Relaxed structures: SnSb2Se2Te2

In SnSb2Se2Te2, every Sb atom was replaced by As, In or Bi. Each began in the structure of SnSb2Se2Te2, and the atoms and the lattice relaxed within its symmetry.

SnSb2Se2Te2 (R3m), relaxed in rVV10 (our DFT code):
{"group": "R3m", "cell": {"a": 4.304, "c": 41.006}, "sites": [["Sb", "3a", 0, 0, 0.4304], ["Sb", "3a", 0, 0, 0.9969], ["Se", "3a", 0, 0, 0.1325], ["Se", "3a", 0, 0, 0.293], ["Sn", "3a", 0, 0, 0.5711], ["Te", "3a", 0, 0, 0.7123], ["Te", "3a", 0, 0, 0.8638]]}

SnSb2Se2Te2 (R3m), relaxed in vdW-DF2 (VASP):
{"group": "R3m", "cell": {"a": 4.417, "c": 43.295}, "sites": [["Sb", "3a", 0, 0, 0.002], ["Sb", "3a", 0, 0, 0.5706], ["Se", "3a", 0, 0, 0.7039], ["Se", "3a", 0, 0, 0.8702], ["Sn", "3a", 0, 0, 0.4302], ["Te", "3a", 0, 0, 0.1354], ["Te", "3a", 0, 0, 0.2877]]}

SnSb2Se2Te2 (R3m), relaxed in r2SCAN+rVV10 (our DFT code):
{"group": "R3m", "cell": {"a": 4.204, "c": 40.999}, "sites": [["Sb", "3a", 0, 0, 0.003], ["Sb", "3a", 0, 0, 0.5715], ["Se", "3a", 0, 0, 0.7064], ["Se", "3a", 0, 0, 0.8699], ["Sn", "3a", 0, 0, 0.4272], ["Te", "3a", 0, 0, 0.1337], ["Te", "3a", 0, 0, 0.2882]]}

SnSb2Se2Te2 (R3m), relaxed in LDA (SIESTA):
{"group": "R3m", "cell": {"a": 4.208, "c": 39.307}, "sites": [["Sb", "3a", 0, 0, 0.0034], ["Sb", "3a", 0, 0, 0.5692], ["Se", "3a", 0, 0, 0.709], ["Se", "3a", 0, 0, 0.8653], ["Sn", "3a", 0, 0, 0.4285], ["Te", "3a", 0, 0, 0.1371], ["Te", "3a", 0, 0, 0.2876]]}

SnAs2Se2Te2 (R3m), relaxed in rVV10 (our DFT code):
{"group": "R3m", "cell": {"a": 4.139, "c": 39.644}, "sites": [["As", "3a", 0, 0, 0.428], ["As", "3a", 0, 0, 0.9994], ["Se", "3a", 0, 0, 0.1281], ["Se", "3a", 0, 0, 0.2965], ["Sn", "3a", 0, 0, 0.5734], ["Te", "3a", 0, 0, 0.7118], ["Te", "3a", 0, 0, 0.8628]]}

SnAs2Se2Te2 (R3m), relaxed in r2SCAN+rVV10 (our DFT code):
{"group": "R3m", "cell": {"a": 4.039, "c": 39.359}, "sites": [["As", "3a", 0, 0, 0.4256], ["As", "3a", 0, 0, 0.9994], ["Se", "3a", 0, 0, 0.1255], ["Se", "3a", 0, 0, 0.2964], ["Sn", "3a", 0, 0, 0.5761], ["Te", "3a", 0, 0, 0.7111], ["Te", "3a", 0, 0, 0.8659]]}

SnAs2Se2Te2 (R3m), relaxed in LDA (SIESTA):
{"group": "R3m", "cell": {"a": 4.053, "c": 37.936}, "sites": [["As", "3a", 0, 0, 0.4283], ["As", "3a", 0, 0, 0.9994], ["Se", "3a", 0, 0, 0.1301], ["Se", "3a", 0, 0, 0.2945], ["Sn", "3a", 0, 0, 0.574], ["Te", "3a", 0, 0, 0.712], ["Te", "3a", 0, 0, 0.8617]]}

SnIn2Se2Te2 (R3m), relaxed in r2SCAN+rVV10 (our DFT code):
{"group": "R3m", "cell": {"a": 4.133, "c": 40.324}, "sites": [["In", "3a", 0, 0, 0.0025], ["In", "3a", 0, 0, 0.5718], ["Se", "3a", 0, 0, 0.7038], ["Se", "3a", 0, 0, 0.8738], ["Sn", "3a", 0, 0, 0.4255], ["Te", "3a", 0, 0, 0.1332], ["Te", "3a", 0, 0, 0.2893]]}

SnIn2Se2Te2 (R3m), relaxed in LDA (SIESTA):
{"group": "R3m", "cell": {"a": 4.121, "c": 38.847}, "sites": [["In", "3a", 0, 0, 0.0025], ["In", "3a", 0, 0, 0.5701], ["Se", "3a", 0, 0, 0.7058], ["Se", "3a", 0, 0, 0.8702], ["Sn", "3a", 0, 0, 0.4267], ["Te", "3a", 0, 0, 0.1362], ["Te", "3a", 0, 0, 0.2884]]}

SnBi2Se2Te2 (R3m), relaxed in rVV10 (our DFT code):
{"group": "R3m", "cell": {"a": 4.377, "c": 41.362}, "sites": [["Bi", "3a", 0, 0, 0.4316], ["Bi", "3a", 0, 0, 0.9959], ["Se", "3a", 0, 0, 0.1342], ["Se", "3a", 0, 0, 0.2917], ["Sn", "3a", 0, 0, 0.5702], ["Te", "3a", 0, 0, 0.7124], ["Te", "3a", 0, 0, 0.864]]}

SnBi2Se2Te2 (R3m), relaxed in vdW-DF2 (VASP):
{"group": "R3m", "cell": {"a": 4.49, "c": 43.69}, "sites": [["Bi", "3a", 0, 0, 0.0029], ["Bi", "3a", 0, 0, 0.5696], ["Se", "3a", 0, 0, 0.7049], ["Se", "3a", 0, 0, 0.8689], ["Sn", "3a", 0, 0, 0.431], ["Te", "3a", 0, 0, 0.1352], ["Te", "3a", 0, 0, 0.2876]]}

SnBi2Se2Te2 (R3m), relaxed in r2SCAN+rVV10 (our DFT code):
{"group": "R3m", "cell": {"a": 4.284, "c": 41.442}, "sites": [["Bi", "3a", 0, 0, 0.4299], ["Bi", "3a", 0, 0, 0.9958], ["Se", "3a", 0, 0, 0.1318], ["Se", "3a", 0, 0, 0.2925], ["Sn", "3a", 0, 0, 0.5717], ["Te", "3a", 0, 0, 0.7119], ["Te", "3a", 0, 0, 0.8664]]}

SnBi2Se2Te2 (R3m), relaxed in LDA (SIESTA):
{"group": "R3m", "cell": {"a": 4.279, "c": 39.698}, "sites": [["Bi", "3a", 0, 0, 0.0045], ["Bi", "3a", 0, 0, 0.5679], ["Se", "3a", 0, 0, 0.7103], ["Se", "3a", 0, 0, 0.8637], ["Sn", "3a", 0, 0, 0.4293], ["Te", "3a", 0, 0, 0.1367], ["Te", "3a", 0, 0, 0.2875]]}

SnAs2Se2Te2 (R3m), held on the lattice of SnSb2Se2Te2, relaxed in rVV10 (our DFT code) (doubtful):
{"group": "R3m", "cell": {"a": 4.308, "c": 40.865}, "sites": [["As", "3a", 0, 0, 0.0003], ["As", "3a", 0, 0, 0.5747], ["Se", "3a", 0, 0, 0.7008], ["Se", "3a", 0, 0, 0.877], ["Sn", "3a", 0, 0, 0.4249], ["Te", "3a", 0, 0, 0.1329], ["Te", "3a", 0, 0, 0.2895]]}

SnAs2Se2Te2 (R3m), held on the lattice of SnSb2Se2Te2, relaxed in r2SCAN+rVV10 (our DFT code):
{"group": "R3m", "cell": {"a": 4.21, "c": 40.818}, "sites": [["As", "3a", 0, 0, 0.421], ["As", "3a", 0, 0, 0.9994], ["Se", "3a", 0, 0, 0.1178], ["Se", "3a", 0, 0, 0.299], ["Sn", "3a", 0, 0, 0.5807], ["Te", "3a", 0, 0, 0.7085], ["Te", "3a", 0, 0, 0.8736]]}

SnAs2Se2Te2 (R3m), held on the lattice of SnSb2Se2Te2, relaxed in LDA (SIESTA):
{"group": "R3m", "cell": {"a": 4.212, "c": 39.215}, "sites": [["As", "3a", 0, 0, 0.4253], ["As", "3a", 0, 0, 0.9995], ["Se", "3a", 0, 0, 0.1244], ["Se", "3a", 0, 0, 0.2973], ["Sn", "3a", 0, 0, 0.5761], ["Te", "3a", 0, 0, 0.7105], ["Te", "3a", 0, 0, 0.8668]]}
